In4SnSb2Se (Ama2)

This crystal was modelled from Ga4SnSb2Se (I-42m) by replacing Ga by In, then rearranging the Sn and Sb atoms into a pattern of space group Ama2.

How was it computed?
Structure relaxed by r2SCAN in the program VASP. Relaxed separately: PBEsol (VASP) and the machine-learned potential PET-OMAD-S.

Computing times, on virtual CPUs of a shared AMD EPYC server
Method | k-points | One run
r2SCAN (VASP) | 4×4×3 | 2.6 min on 12 CPUs
PBEsol (VASP) | 4×4×3 | 3.1 min on 6 CPUs
TPSSh (VASP) | 2×2×2 | 6 min on 16 CPUs
HSE06 (VASP) | 4×4×4 | 44 min on 16 CPUs
PET-OMAD-S | n/a | under 1 s on 1 CPU
One run is the wall time to compute the 16-atom cell from scratch, at fixed geometry with those k-points, plus any analysis of its bands, orbitals and charges, which differs between methods. HSE06 (VASP) takes its exact exchange from every second k-point along each axis.

Where are the atoms?
The crystal is orthorhombic (Ama2). Its primitive cell in fractional coordinates:
a, b, c = 7.901, 7.901, 9.257 Å; α, β, γ = 90°, 90°, 71.68°
In 0.3887 0.8673 0
In 0.875 0.3765 0.5
In 0.8621 0.8842 0.7455
In 0.3842 0.3621 0.2455
In 0.8765 0.375 0
In 0.3673 0.8887 0.5
In 0.3842 0.3621 0.7545
In 0.8621 0.8842 0.2545
Se 0.5046 0.4968 0
Se 0.9968 0.0046 0.5
Sb 0.0062 0.9942 0
Sb 0.4942 0.5062 0.5
Sb 0.0051 0.5051 0.25
Sb 0.0051 0.5051 0.75
Sn 0.494 0.994 0.75
Sn 0.494 0.994 0.25

What does the calculation predict?
Property | r2SCAN | PBEsol | PET-OMAD-S
Formation energy (eV/atom) | −0.254 | −0.103 | −0.114
Volume per atom (Å³) | 34.28 | 33.69 | 33.52
Bulk modulus (GPa) | n/a | n/a | 40

It has no band gap in r2SCAN.

What is known of its stability?
At 0 K, PET-OMAD-S finds no imaginary vibration in a supercell of 64 atoms. In r2SCAN another ordering, of space group Fmm2, lies 16 meV/atom lower.